Relaxed structures: HInO2

One point defect at a time was put into HInO2: O vacancy (site 2 of 2); H interstitial; F interstitial. The perfect cell has 32 atoms. Its lattice was held, and the atoms relaxed.

HInO2 (Pmn21), relaxed in r2SCAN+D3(BJ)-ATM:
{"group": "Pmn2_1", "cell": {"a": 3.287, "b": 4.592, "c": 5.284}, "sites": [["H", "2a", 0, 0.695, 0.5202], ["In", "2a", 0, 0.7733, 0.9979], ["O", "2a", 0, 0.5164, 0.6356], ["O", "2a", 0, 0.9777, 0.3596]]}

A neutral O vacancy (site 2 of 2) in HInO2 (Pmn21), 32-atom cell, relaxed in r2SCAN:
31
Lattice="0 -4.6034 5.2944 0 4.6034 5.2944 -6.588 4.6034 0" pbc="T T T"
O 0 0.075 1.914
In -1.686 -1.022 2.623
In -4.902 3.582 2.623
H -3.264 1.455 2.737
H 0 1.383 2.835
O 0 -2.375 3.365
O -3.245 2.262 3.35
O 0 2.179 3.459
O -4.954 -0.093 4.533
O -1.634 4.51 4.533
O -1.653 -0.128 4.555
O -4.935 4.476 4.555
In 0 -3.579 5.313
In -3.294 1.046 5.254
In -3.294 5.649 5.254
H -1.658 -1.428 5.383
In 0 0.951 5.385
H -4.93 3.175 5.383
H -1.613 3.158 5.396
H -4.974 7.762 5.396
O -1.644 -2.244 5.998
O -4.944 2.359 5.998
O -1.646 2.364 6.028
O -4.942 6.967 6.028
O -3.262 0.113 7.177
O -3.326 4.716 7.177
In -1.552 -0.986 7.889
In -5.036 3.618 7.889
H -3.324 1.455 8.031
H 0 1.458 8.054
O -3.343 2.262 8.645

A neutral O vacancy (site 2 of 2) in HInO2 (Pmn21), 32-atom cell, relaxed in PBEsol:
31
Lattice="0 -4.5638 5.2939 0 4.5638 5.2939 -6.5837 4.5638 0" pbc="T T T"
O 0 0.092 1.948
In -1.688 -1.038 2.628
In -4.895 3.526 2.628
H -3.269 1.373 2.714
H 0 1.304 2.805
O -3.243 2.222 3.342
O 0 -2.386 3.352
O 0 2.138 3.447
O -4.95 -0.121 4.567
O -1.652 -0.149 4.58
O -4.931 4.415 4.58
O -1.634 4.443 4.567
In 0 -3.53 5.326
In -3.292 1.063 5.263
In -3.292 5.627 5.263
H -1.652 -1.342 5.357
In 0 0.985 5.379
H -4.932 3.221 5.357
H -1.622 3.21 5.369
H -4.962 7.773 5.369
O -1.639 -2.206 5.991
O -4.945 2.358 5.991
O -1.647 2.367 6.017
O -4.937 6.931 6.017
O -3.259 0.137 7.205
O -3.325 4.701 7.205
In -1.556 -1.008 7.899
In -5.028 3.555 7.899
H -3.315 1.373 8.008
H 0 1.39 8.037
O -3.34 2.222 8.636

A neutral O vacancy (site 2 of 2) in HInO2 (Pmn21), 32-atom cell, relaxed in r2SCAN+D3(BJ)-ATM:
31
Lattice="0 -4.5921 5.2836 0 4.5921 5.2836 -6.5739 4.5921 0" pbc="T T T"
O 0 0.077 1.913
In -1.683 -1.021 2.617
In -4.891 3.571 2.617
H -3.256 1.446 2.728
H 0 1.375 2.833
O -3.237 2.255 3.342
O 0 -2.373 3.357
O 0 2.172 3.456
O -4.944 -0.095 4.524
O -1.649 -0.13 4.547
O -4.925 4.462 4.547
O -1.63 4.497 4.524
In -3.286 1.046 5.242
In -3.288 5.638 5.242
In 0 -3.568 5.303
H -1.655 -1.419 5.369
In 0 0.946 5.386
H -4.919 3.173 5.369
H -1.609 3.155 5.382
H -4.965 7.747 5.382
O -1.641 -2.236 5.986
O -4.933 2.356 5.986
O -1.642 2.36 6.015
O -4.932 6.952 6.015
O -3.254 0.116 7.163
O -3.32 4.708 7.163
In -1.546 -0.984 7.871
In -5.028 3.608 7.871
H -3.318 1.446 8.012
H 0 1.448 8.037
O -3.337 2.255 8.626

A neutral H interstitial in HInO2 (Pmn21), 32-atom cell, relaxed in r2SCAN:
33
Lattice="0 -4.6034 5.2944 0 4.6034 5.2944 -6.588 4.6034 0" pbc="T T T"
O -6.584 4.727 1.95
In -1.647 -1.041 2.587
In -4.924 3.595 2.707
H -3.312 1.379 2.819
H -6.57 5.982 2.819
O -0.01 -2.364 3.385
O -3.283 2.208 3.424
O -0.011 2.208 3.424
O -1.647 4.669 4.352
O -4.981 -0.071 4.613
O -1.647 -0.138 4.582
O -4.901 4.532 4.613
H -1.647 -1.015 5.139
In -3.336 1.06 5.34
H -1.647 3.123 5.318
In -6.546 5.664 5.34
In -6.54 1.164 5.394
In -3.342 5.767 5.394
H -4.885 3.275 5.466
H -4.997 7.878 5.466
O -1.647 -2.261 5.945
O -1.647 2.4 5.969
O -4.898 2.448 6.079
O -4.984 7.051 6.079
O -3.262 0.101 7.224
O -0.032 0.101 7.224
O -3.298 4.727 7.245
In -1.647 -1.22 7.768
In -4.958 3.595 8.001
H -3.332 1.42 8.077
H -6.55 6.023 8.077
O -3.284 2.239 8.68
H -1.647 0.787 8.994

A neutral H interstitial in HInO2 (Pmn21), 32-atom cell, relaxed in PBEsol:
33
Lattice="0 -4.5638 5.2939 0 4.5638 5.2939 -6.5837 4.5638 0" pbc="T T T"
O -6.58 4.71 1.969
In -1.646 -1.041 2.617
In -4.925 3.53 2.701
H -3.305 1.305 2.784
H -6.571 5.869 2.784
O -0.017 -2.369 3.378
O -3.284 2.179 3.411
O -0.008 2.179 3.411
O -1.646 4.635 4.382
O -4.97 -0.099 4.628
O -1.646 -0.132 4.602
O -4.905 4.465 4.628
H -1.646 -1.054 5.189
In -3.323 1.071 5.337
H -1.646 3.159 5.321
In -6.553 5.634 5.337
In -6.521 1.174 5.394
H -4.884 3.319 5.42
In -3.355 5.738 5.394
H -4.992 7.883 5.42
O -1.646 -2.205 5.939
O -1.646 2.414 5.973
O -4.889 2.443 6.061
O -4.987 7.007 6.061
O -3.264 0.124 7.247
O -0.028 0.124 7.247
O -3.296 4.71 7.263
In -1.646 -1.214 7.799
H -3.312 1.331 8.046
In -4.951 3.53 7.995
H -6.563 5.895 8.046
O -3.275 2.195 8.672
H -1.646 0.814 9.022

A neutral H interstitial in HInO2 (Pmn21), 32-atom cell, relaxed in r2SCAN+D3(BJ)-ATM:
33
Lattice="0 -4.5921 5.2836 0 4.5921 5.2836 -6.5739 4.5921 0" pbc="T T T"
O -6.569 4.718 1.948
In -1.643 -1.04 2.584
In -4.913 3.582 2.701
H -3.305 1.37 2.811
H -6.556 5.962 2.811
O -0.01 -2.361 3.378
O -3.277 2.201 3.417
O -0.01 2.201 3.417
O -1.643 4.657 4.345
O -4.97 -0.075 4.605
O -1.643 -0.137 4.574
O -4.891 4.517 4.605
H -1.643 -1.015 5.131
In -3.328 1.06 5.33
H -1.643 3.124 5.306
In -6.533 5.652 5.33
In -6.525 1.163 5.382
In -3.336 5.755 5.382
H -4.874 3.273 5.451
H -4.987 7.865 5.451
O -1.643 -2.252 5.932
O -1.643 2.4 5.956
O -4.887 2.444 6.066
O -4.974 7.036 6.066
O -3.254 0.103 7.212
O -0.033 0.103 7.212
O -3.292 4.718 7.231
In -1.643 -1.219 7.755
In -4.947 3.582 7.984
H -3.323 1.409 8.058
H -6.537 6.001 8.058
O -3.277 2.231 8.662
H -1.643 0.786 8.976

A neutral F interstitial in HInO2 (Pmn21), 32-atom cell, spin-polarized, relaxed in r2SCAN:
33
Lattice="0 -4.6034 5.2944 0 4.6034 5.2944 -6.588 4.6034 0" pbc="T T T"
O -6.525 4.732 1.932
In -1.647 -0.847 2.54
In -4.878 3.595 2.648
H -3.286 1.458 2.785
H -0.008 1.458 2.785
O -6.119 2.066 3.423
O -3.237 2.258 3.401
O -0.057 2.258 3.401
O -1.647 -0.089 4.529
O -4.918 -0.134 4.6
O -4.964 4.469 4.6
O -1.647 4.417 4.683
In -6.575 1.037 5.301
In -3.284 1.062 5.294
In -0.01 1.062 5.294
In -3.307 5.641 5.301
H -1.647 -1.451 5.429
H -4.958 3.184 5.425
H -1.647 3.19 5.407
H -4.924 7.787 5.425
O -4.942 2.37 6.049
O -4.94 6.973 6.049
O -1.647 -2.238 6.063
O -1.647 2.369 6.052
O -3.278 0.105 7.196
O -0.016 0.105 7.196
O -3.357 4.732 7.227
In -5.004 3.595 7.942
In -1.647 -0.986 7.98
H -3.561 1.319 8.045
H -6.321 5.922 8.045
F -1.647 1.922 8.725
O -3.763 2.066 8.717

A neutral F interstitial in HInO2 (Pmn21), 32-atom cell, spin-polarized, relaxed in PBEsol:
33
Lattice="0 -4.5638 5.2939 0 4.5638 5.2939 -6.5837 4.5638 0" pbc="T T T"
O -6.523 4.713 1.957
In -1.646 -0.861 2.545
In -4.877 3.539 2.652
H -3.287 1.384 2.767
H -0.005 1.384 2.767
O -6.118 2.026 3.421
O -3.235 2.221 3.396
O -0.057 2.221 3.396
O -4.914 -0.153 4.624
O -1.646 -0.116 4.555
O -4.961 4.411 4.624
O -1.646 4.365 4.701
In -6.569 1.058 5.311
In -3.281 1.079 5.302
In -0.011 1.079 5.302
In -3.307 5.622 5.311
H -1.646 -1.37 5.396
H -4.955 3.23 5.395
H -1.646 3.243 5.38
H -4.921 7.794 5.395
O -1.646 -2.195 6.05
O -4.934 2.369 6.042
O -4.941 6.932 6.042
O -1.646 2.36 6.053
O -3.28 0.114 7.214
O -0.012 0.114 7.214
O -3.352 4.713 7.251
In -4.998 3.539 7.946
In -1.646 -1.001 7.979
H -3.54 1.243 8.023
H -6.335 5.807 8.023
F -1.646 1.87 8.728
O -3.758 2.026 8.715

A neutral F interstitial in HInO2 (Pmn21), 32-atom cell, spin-polarized, relaxed in r2SCAN+D3(BJ)-ATM:
33
Lattice="0 -4.5921 5.2836 0 4.5921 5.2836 -6.5739 4.5921 0" pbc="T T T"
O -6.512 4.723 1.93
In -1.643 -0.851 2.535
In -4.867 3.586 2.641
H -3.279 1.449 2.778
H -0.008 1.449 2.778
O -6.108 2.062 3.415
O -3.231 2.25 3.394
O -0.056 2.25 3.394
O -1.643 -0.094 4.522
O -4.908 -0.135 4.592
O -4.952 4.457 4.592
O -1.643 4.4 4.677
In -6.562 1.038 5.291
In -3.277 1.062 5.283
In -0.01 1.062 5.283
In -3.299 5.63 5.291
H -1.643 -1.441 5.416
H -4.947 3.182 5.412
H -1.643 3.188 5.395
H -4.913 7.774 5.412
O -4.931 2.366 6.037
O -1.643 2.363 6.042
O -4.93 6.958 6.037
O -1.643 -2.23 6.051
O -3.27 0.108 7.182
O -0.017 0.108 7.182
O -3.349 4.723 7.213
In -4.993 3.586 7.925
In -1.643 -0.985 7.964
H -3.552 1.313 8.026
H -6.309 5.905 8.026
F -1.643 1.907 8.711
O -3.753 2.062 8.699
